Computed properties of SnBiO2Br (I4mm)

The starting structure is a calculated one, made by putting other elements into a structure from the Materials Project or the Crystallography Open Database and relaxing it with the learned potential PET-OMat.

VASP relaxed the cell in r2SCAN+rVV10, with PBE PAW potentials (O, Br, Sn_d, Bi_d), a 520 eV cutoff, Gaussian smearing of 0.02 eV. That geometry also served for the hybrid HSE06 (VASP).

Computing times, on virtual CPUs of a shared Intel Xeon server
Method | k-points | One run
r2SCAN+rVV10 (VASP) | 7×7×7 | 2.5 min on 1 CPU
TM (VASP) | 7×7×7 | 14 min on 1 CPU
DD-r2SCANH (VASP) | 4×4×4 | 4.1 min on 4 CPUs
HSE06 (VASP) | 4×4×4 | 5.2 min on 4 CPUs
One run is the wall time to compute the 5-atom cell from scratch, at fixed geometry with those k-points, plus any analysis of its bands, orbitals and charges, which differs between methods. One run of DD-r2SCANH (VASP) leaves out the run for its permittivity. Semilocal runs correct the energies, forces and stresses of HSE06 (VASP) for a coarse k-mesh, and a single run's time leaves them out.

Spin-orbit coupling is left out of the properties listed below, though the crystal holds Bi. The formation energy's elemental references include the Br2 molecule. For the thermal conductivity, force constants were fitted to randomly displaced supercells, with k-meshes of their own, for the phonons' Boltzmann equation with three-phonon, four-phonon and isotope scattering. The crystal is perfect, ordered and at its 0 K volume, and conduction and scattering by electrons are left out. With r2SCAN or PBEsol, half of about 90 measured crystals came within a fifth and nine in ten within a factor of 2, not counting the softest and most anharmonic, for which no value is given. Where no program gave Born charges under r2SCAN, PBEsol's were used, which in eleven tests changed a value by up to 4%. In about ten layered crystals, r2SCAN with dispersion was typically 40% too high along the layers, and 0.8 to 2.2 times the measured value across them. The HSE06 k-mesh is coarse, which can put its gap about 0.05 eV off.

Property | r2SCAN+rVV10 | HSE06
Band gap (eV) | 1.74 | 2.23
Formation energy (eV/atom) | −1.423 | n/a
Volume per atom (Å³) | 19.87 | n/a
Mean lattice thermal conductivity at 300 K (W/(m K)) | 5.08 | n/a

In r2SCAN+rVV10 the gap is indirect; the valence edge is mainly O p, Sn s and Br p; the conduction edge is mainly Bi p. Local-orbital LDA in the program SIESTA disagrees on the band gap, giving 1.00 eV.

At 0 K, r2SCAN+rVV10 finds no imaginary vibration at the zone centre.

The crystal is tetragonal (I4mm). Its primitive cell in JSON:
{"lattice_angstrom": [[-3.8993, 0.0, 0.0], [0.0, 3.8993, 0.0], [1.9497, -1.9497, -6.5328]], "species": ["O", "O", "Br", "Sn", "Bi"], "fractional": [[0.5914, 0.0914, 0.1828], [0.0914, 0.5914, 0.1828], [0.3694, 0.3694, 0.7387], [0.6813, 0.6813, 0.3627], [0.9985, 0.9985, 0.9969]]}